Relaxed structures: W2SSe3

The amount of Br in W2SSe3 was varied, by putting it in place of one Se atom (site 3 of 3) in cells of 24 and 12 atoms. In each cell the atoms and the lattice relaxed.

Br substituting for Se (site 3 of 3) in W2SSe3 (P3m1), 8.33% Br, relaxed in PBE+D3(BJ) (GPAW):
{"group": "P3m1", "cell": {"a": 6.47, "c": 12.747}, "sites": [["Br", "1a", 0, 0, 0.3996], ["S", "1c", "2/3", "1/3", 0.8791], ["S", "3d", 0.1667, 0.3335, 0.8784], ["Se", "1a", 0, 0, 0.1014], ["Se", "1c", "2/3", "1/3", 0.623], ["Se", "3d", 0.0024, 0.5012, 0.3772], ["Se", "3d", 0.0062, 0.5031, 0.1147], ["Se", "3d", 0.1672, 0.3344, 0.624], ["W", "1a", 0, 0, 0.7579], ["W", "1c", "2/3", "1/3", 0.2455], ["W", "3d", 0.1556, 0.3112, 0.2452], ["W", "3d", 0.5004, 0.0007, 0.7582]]}

Br substituting for Se (site 3 of 3) in W2SSe3 (P3m1), 16.7% Br, relaxed in PBE+D3(BJ) (GPAW):
12
Lattice="1.6157 -2.7985 0 -3.2314 0 0 0 0 -25.6911" pbc="T T T"
S 0 0 -24.023
W 0 -1.866 -22.486
Se 0 0 -20.772
Se 0 -1.866 -17.754
W 0 0 -16.052
Se 0 -1.866 -14.348
S 0 0 -11.396
W 0 -1.866 -9.86
Se 0 0 -8.144
Br 0 -1.866 -4.971
W 0 0 -3.012
Se 0 -1.866 -1.328
